Orthorhombic TiNbWAg from first principles

This crystal was modelled from TiNbWRu (Pmmm; itself made from NbRu by substitution) by replacing Ru by Ag.

The geometry is from r2SCAN (our DFT code, 500 eV cutoff) under symmetry constraints. Values from PBEsol (our DFT code) follow a separate relaxation.

Computing times, on virtual CPUs of a shared AMD EPYC server
Method | k-points | One run
r2SCAN (our DFT code) | 13×9×9 | 41 s on 1 CPU
PBEsol (our DFT code) | 13×9×9 | 32 s on 1 CPU
TM (VASP) | 13×9×9 | not given
r2SCAN+SOC (our DFT code) | 13×9×9 | 58 s on 2 CPUs
HSE06 (our DFT code) | 11×7×7 | 28 s on 4 CPUs
PBEsol+DMFT (w2dynamics) | 14×10×10 | not given
One run is the wall time to compute the 4-atom cell from scratch, at fixed geometry with those k-points, plus any analysis of its bands, orbitals and charges, which differs between methods. DMFT's k-points and times are for primitive cells, which can have fewer atoms, and one run covers its bands and all the iterations of its loop.

The plasma energy is the unscreened one, from the bands' slopes on the Fermi surface, which was sampled on a fine grid of its own, and not on the k-mesh. It is not the plasmon's energy, which is shifted by transitions between bands. Among metals that have been measured, Drude fits to optical data mostly come within 10% of such values for simple and noble metals. They are up to about 40% lower for transition metals and their compounds, and lower still for strongly correlated ones. The mean over directions is a root mean square. Spin-orbit coupling can matter with W: in tests on metals with 5d elements, it lowered the plasma energy by 5% typically and 17% at most. The product ρλ of resistivity and mean free path follows from the Fermi surface alone, which was sampled on a fine grid of its own, and not on the k-mesh. It assumes one mean free path λ for all electrons, and gives neither ρ nor λ by itself. The smaller it is, the less resistivity a thin film's or wire's surfaces add. As a guide to real films it is rough: among metals that have been measured, fits to resistivity against thickness match it for some, and are larger for most, at times tenfold. The mean over directions is a harmonic one. Spin-orbit coupling can matter with W: in tests on W and Pt, it raised ρλ by 10 to 25%.

The crystal is orthorhombic, Pmmm (No. 47), with a = 3.294 Å, b = 4.417 Å, c = 4.598 Å. Its sites are Ti 1g (0, 1/2, 1/2); Nb 1a (0, 0, 0); Ag 1d (1/2, 0, 1/2); W 1f (1/2, 1/2, 0).

Property | Method and value
Formation energy (eV/atom) | r2SCAN gives 0.174, PBEsol gives 0.131
Volume per atom (Å³) | r2SCAN gives 16.73, PBEsol gives 16.34
Drude plasma energy (mean over directions), in eV | r2SCAN gives 4.84, PBEsol gives 4.91
Resistivity times mean free path, ρλ (mean over directions), in 10⁻¹⁶ Ω m² | r2SCAN gives 9.45, PBEsol gives 9.27

It has no band gap in r2SCAN. It has none in HSE06 either. Dynamical mean-field theory (PBEsol+DMFT in w2dynamics; U = 3 eV and J = 0.48 eV on Nb d; U = 3.7 eV and J = 0.57 eV on Ti d) describes the paramagnet at 600 K. Such results depend on U and J. The paramagnet is a Fermi liquid. It has a mass enhancement of 1.1 and no large unscreened d moment.

At 0 K, PBEsol in the program Quantum ESPRESSO finds no imaginary vibration at the zone centre, though the machine-learned potential MACE-MPA-0 finds it unstable, with imaginary vibration in a supercell of 64 atoms (down to 34i cm⁻¹). In r2SCAN it is unstable against its elements.